Crystal record: PbMg2ZnTe4 (Pmm2)

PbMg2ZnTe4 was derived from HgZn3Te4 (Pmm2; itself made from ZnTe by substitution) by replacing 66.7% of the Zn by Mg in an ordered pattern, then replacing Hg by Pb.

Method
HSE06: hybrid DFT (VASP), gave the structure
r2SCAN: meta-GGA DFT (VASP), relaxed for itself
PET-OMat-S: machine-learned potential, relaxed for itself

Computing times, on virtual CPUs of a shared Intel Xeon server
Method | k-points | One run
HSE06 (VASP) | 4×2×3 | not given
r2SCAN (VASP) | 6×3×4 | not given
GLLB-SC (GPAW) | 6×3×4 | 2 min on 2 CPUs
MS1 (VASP) | 6×3×4 | not given
DD-PBE0 (VASP) | 3×2×2 | not given
PET-OMat-S | n/a | under 1 s on 1 CPU
One run is the wall time to compute the 8-atom cell from scratch, at fixed geometry with those k-points, plus any analysis of its bands, orbitals and charges, which differs between methods. One run of DD-PBE0 (VASP) leaves out the run for its permittivity. Semilocal runs correct the energies, forces and stresses of HSE06 (VASP) for a coarse k-mesh, and a single run's time leaves them out.

Spin-orbit coupling is left out of the properties listed below, though the crystal holds Pb and Te. The HSE06 k-mesh is coarse, which can put its gap about 0.05 eV off.

Properties
Property | Method and value
Band gap (eV) | HSE06 gives 1.57, r2SCAN gives 1.26
Formation energy (eV/atom) | HSE06 gives −0.702, r2SCAN gives −0.708, PET-OMat-S gives −0.592
Volume per atom (Å³) | HSE06 gives 35.39, r2SCAN gives 35.23, PET-OMat-S gives 36.18
Harmonic-mean electron mass (m_e) | r2SCAN gives 0.515
Highest TO phonon at Γ (cm⁻¹) | PET-OMat-S gives 243

In HSE06 the gap is indirect; the conduction edge is mainly Pb p and Te p. GLLB-SC in the program GPAW disagrees on the band gap, giving 2.01 eV.

Stability
At 0 K, PBEsol in the program GPAW finds it unstable against strain.

Structure
The crystal is orthorhombic (Pmm2). Its primitive cell in fractional coordinates:
a, b, c = 4.535, 9.674, 6.454 Å; α, β, γ = 90°, 90°, 90°
Mg 0 0.2726 0.4946
Mg 0 0.7274 0.4946
Zn 0.5 0.5 0.9894
Te 0.5 0.2812 0.7426
Te 0 0.5 0.2198
Te 0.5 0.7188 0.7426
Te 0 0 0.3202
Pb 0.5 0 0.9961

Mg has 4 Te at 2.78 to 2.87 Å; Zn has 4 Te at 2.65 to 2.71 Å.